Crystal record: BaCaB4F16 (C2/m)

This crystal was derived from SrB2F8 (P-3m1) by replacing Sr by Ca, then replacing 50% of the Ca by Ba in an ordered pattern.

VASP relaxed the cell in r2SCAN+rVV10, with PBE PAW potentials (B, F, Ca_sv, Ba_sv_GW), a 520 eV cutoff, Gaussian smearing of 0.02 eV. That geometry also served for the hybrid HSE06 (VASP) and the hybrid N12-SX (VASP). A copy was also relaxed with rev-vdW-DF2 (VASP).

Computing times, on virtual CPUs of a shared Intel Xeon server
Method | k-points | One run
r2SCAN+rVV10 (VASP) | 5×5×5 | 4.7 min on 16 CPUs
rev-vdW-DF2 (VASP) | 5×5×5 | 3.3 min on 16 CPUs
r2SCAN (VASP) | 5×5×5 | 11 min on 6 CPUs
N12-SX (VASP) | 3×3×3 | 20 min on 16 CPUs
HSE06 (VASP) | 3×3×3 | 18 min on 16 CPUs
One run is the wall time to compute the 22-atom cell from scratch, at fixed geometry with those k-points, plus any analysis of its bands, orbitals and charges, which differs between methods. Semilocal runs correct the energies, forces and stresses of N12-SX (VASP) and HSE06 (VASP) for a coarse k-mesh, and a single run's time leaves them out.

An atom moved by 0.9 Å as the cell relaxed, so its bonds may not be those that it was built with. The cell's proportions changed by 53% as it relaxed. N12-SX is a screened hybrid of the Minnesota family, on a nonseparable gradient form that was fitted to molecules and solids. The HSE06 k-mesh is coarse, which can put its gap about 0.05 eV off.

Monoclinic, C2/m (No. 12), with a = 12.140 Å, b = 4.939 Å, c = 9.220 Å, β = 114.7°
B 4i (0.3597, 0, 0.164), 4i (0.3326, 0, 0.637)
F 4i (0.4118, 0, 0.052), 4i (0.3897, 0, 0.531), 8j (0.3993, 0.235, 0.259), 8j (0.1322, 0.268, 0.268), 4i (0.2347, 0, 0.081), 4i (0.2053, 0, 0.551)
Ba 2a (0, 0, 0)
Ca 2c (0, 0, 1/2)

B has 4 F at 1.39 to 1.42 Å.

Method | Band gap (eV) | Volume per atom (Å³) | Harmonic-mean electron mass (m_e)
r2SCAN+rVV10 | 8.65 | 11.42 | 1.320
HSE06 | 10.37 | n/a | 0.925
rev-vdW-DF2 | 7.70 | 11.87 | 1.072
N12-SX | 10.50 | n/a | 1.174

In r2SCAN+rVV10 the gap is nearly direct in this ordered cell; the valence edge is mainly F p.